Relaxed structures: BaPbTi2O6

Biaxial strain was applied to BaPbTi2O6 in the (110) plane. Positive strain is tensile. Indices refer to the conventional cell of the ordered crystal (I4mm). On the tetragonal axes of the simpler crystal in which Ba and Pb aren't told apart, (110) is of the type {100}. The atoms and the rest of the lattice relaxed, so that the only stress is the imposed one.

BaPbTi2O6 (I4mm), relaxed in PBEsol (CP2K) (doubtful: it relaxed to a cell whose proportions differ from the given one's by over 8%):
{"group": "I4mm", "cell": {"a": 5.585, "c": 8.198}, "sites": [["Ba", "2a", 0, 0, 0.4742], ["O", "4b", 0, 0.5, 0.4935], ["O", "8c", 0.2466, 0.2466, 0.7403], ["Pb", "2a", 0, 0, 0.9562], ["Ti", "4b", 0, 0.5, 0.2155]]}

BaPbTi2O6 (I4mm), -1% biaxial strain in the (110) plane, relaxed in PBE (VASP):
{"group": "Fmm2", "cell": {"a": 7.703, "b": 7.845, "c": 9.194}, "sites": [["Ba", "4a", 0, 0, 0.458], ["O", "8b", 0.25, 0.25, 0.0124], ["O", "8c", 0, 0.2485, 0.7515], ["O", "8d", 0.2438, 0, 0.7472], ["Pb", "4a", 0, 0, 0.9209], ["Ti", "8b", 0.25, 0.25, 0.2043]]}

BaPbTi2O6 (I4mm), -1% biaxial strain in the (110) plane, relaxed in PBEsol (CP2K) (doubtful: it relaxed to a cell whose proportions differ from the given one's by over 8%):
{"group": "Fmm2", "cell": {"a": 7.82, "b": 7.954, "c": 8.117}, "sites": [["Ba", "4a", 0, 0, 0.475], ["O", "8b", 0.25, 0.25, 0.4916], ["O", "8c", 0, 0.2476, 0.7402], ["O", "8d", 0.2464, 0, 0.7385], ["Pb", "4a", 0, 0, 0.9605], ["Ti", "8b", 0.25, 0.25, 0.2169]]}

BaPbTi2O6 (I4mm), +1% biaxial strain in the (110) plane, relaxed in PBE (VASP):
{"group": "Fmm2", "cell": {"a": 7.718, "b": 7.859, "c": 9.38}, "sites": [["Ba", "4a", 0, 0, 0.5453], ["O", "8b", 0.25, 0.25, 0.4841], ["O", "8c", 0, 0.2486, 0.2477], ["O", "8d", 0.244, 0, 0.2519], ["Pb", "4a", 0, 0, 0.0841], ["Ti", "8b", 0.25, 0.25, 0.2966]]}

BaPbTi2O6 (I4mm), +1% biaxial strain in the (110) plane, relaxed in PBEsol (CP2K) (doubtful: it relaxed to a cell whose proportions differ from the given one's by over 8%):
{"group": "Fmm2", "cell": {"a": 7.845, "b": 7.977, "c": 8.281}, "sites": [["Ba", "4a", 0, 0, 0.5269], ["O", "8b", 0.25, 0.25, 0.0043], ["O", "8c", 0, 0.2472, 0.2578], ["O", "8d", 0.2454, 0, 0.2597], ["Pb", "4a", 0, 0, 0.0478], ["Ti", "8b", 0.25, 0.25, 0.286]]}

BaPbTi2O6 (I4mm), +2% biaxial strain in the (110) plane, relaxed in PBE (VASP) (doubtful):
{"group": "Fmm2", "cell": {"a": 7.656, "b": 7.937, "c": 9.473}, "sites": [["Ba", "4a", 0, 0, 0.4533], ["O", "8b", 0.25, 0.25, 0.0176], ["O", "8c", 0, 0.2495, 0.2547], ["O", "8d", 0.242, 0, 0.7464], ["Pb", "4a", 0, 0, 0.9134], ["Ti", "8b", 0.25, 0.25, 0.2029]]}

BaPbTi2O6 (I4mm), +2% biaxial strain in the (110) plane, relaxed in PBEsol (CP2K) (doubtful: it relaxed to a cell whose proportions differ from the given one's by over 8%):
{"group": "Fmm2", "cell": {"a": 7.793, "b": 8.056, "c": 8.363}, "sites": [["Ba", "4a", 0, 0, 0.5282], ["O", "8b", 0.25, 0.25, 0.0023], ["O", "8c", 0, 0.2481, 0.2557], ["O", "8d", 0.2438, 0, 0.2598], ["Pb", "4a", 0, 0, 0.0519], ["Ti", "8b", 0.25, 0.25, 0.2872]]}

BaPbTi2O6 (I4mm), +2% biaxial strain in the (110) plane, other dimensions held, relaxed in PBE (VASP):
{"group": "Fmm2", "cell": {"a": 7.781, "b": 7.937, "c": 9.473}, "sites": [["Ba", "4a", 0, 0, 0.4525], ["O", "8b", 0.25, 0.25, 0.0185], ["O", "8c", 0, 0.2484, 0.7526], ["O", "8d", 0.244, 0, 0.7484], ["Pb", "4a", 0, 0, 0.9113], ["Ti", "8b", 0.25, 0.25, 0.2034]]}

BaPbTi2O6 (I4mm), +2% biaxial strain in the (110) plane, other dimensions held, relaxed in PBEsol (CP2K) (doubtful: it relaxed to a cell whose proportions differ from the given one's by over 8%):
{"group": "Fmm2", "cell": {"a": 7.899, "b": 8.056, "c": 8.363}, "sites": [["Ba", "4a", 0, 0, 0.5286], ["O", "8b", 0.25, 0.25, 0.0016], ["O", "8c", 0, 0.2469, 0.2565], ["O", "8d", 0.2445, 0, 0.2587], ["Pb", "4a", 0, 0, 0.0538], ["Ti", "8b", 0.25, 0.25, 0.2871]]}
